Crystal record: LuRh3Ni3P4 (P-6m2)

The starting structure is that of LuRh6P4 (P-6m2), with the Rh on one of its sites replaced by Ni.

VASP relaxed the atoms and the lattice in PBE, with PBE PAW potentials (P, Ni_pv, Rh_pv, Lu_3), a 520 eV cutoff, Gaussian smearing of 0.1 eV and 5×5×8 k-points along the computed cell's own vectors. The spins are collinear and spin–orbit coupling is left out, so no moment has an orbital part. An atom's moment is the part within a sphere round it, so the atoms' moments needn't add up to the cell's.

Computing times, on virtual CPUs of a shared Intel Xeon server
Method | k-points | Work | Runs | Total CPU time
PBE (VASP) | 5×5×8 | 1 cell of 11 atoms, relaxed | 7 | 7.1 h
A total includes any relaxation, mostly from another method's geometry, and further runs for band edges, spin states, other properties or references, whose cells and meshes can differ.

A machine-learned potential finds that the relaxed structure, once disturbed, distorts and gains about 7 meV per atom or more. The PBE formation energy is against the pure elements, each relaxed by the same method, and has no fitted corrections. In a test on known compounds, such values lay typically 0.05 eV per atom from measured enthalpies, and over 0.18 in one case of ten. It doesn't show whether the crystal is stable against other compounds.

The crystal is hexagonal (P-6m2). Its 11-atom cell in POSCAR format:
LuRh3Ni3P4
1.0
6.9528 0 0
-3.4764 6.0213 0
0 0 3.5292
P Ni Rh Lu
4 3 3 1
Direct
0.3333 0.6667 0
0.3783 0.1892 0.5
0.8108 0.6217 0.5
0.8108 0.1892 0.5
0.9194 0.4597 0
0.5403 0.0806 0
0.5403 0.4597 0
0.6058 0.8029 0.5
0.1971 0.3942 0.5
0.1971 0.8029 0.5
0 0 0

Spin moments in μB, in the same order of atoms:
PBE: 0.00 0.00 0.00 0.00 0.00 0.00 0.00 0.00 0.00 0.00 0.00

Property | Method and value
Net spin moment of the 11-atom cell | PBE gives 0.00 μB
Formation energy | PBE gives −0.753 eV/atom
Volume | PBE gives 13.43 Å³ per atom

In PBE the state given has no atom with a moment of 0.1 μB or more, and no gap or one of under 0.1 eV. Its spins started with sizes of 1.5 μB on Ni. The crystal was first relaxed from a start with parallel spins, and two other patterns of signs were then tried at that geometry. Both ended with much the same moments as the first. An order that wasn't tried may lie lower. The relaxation kept the symmetry of the atoms and their starting spins. Any distortions of under 0.02 Å were then averaged out.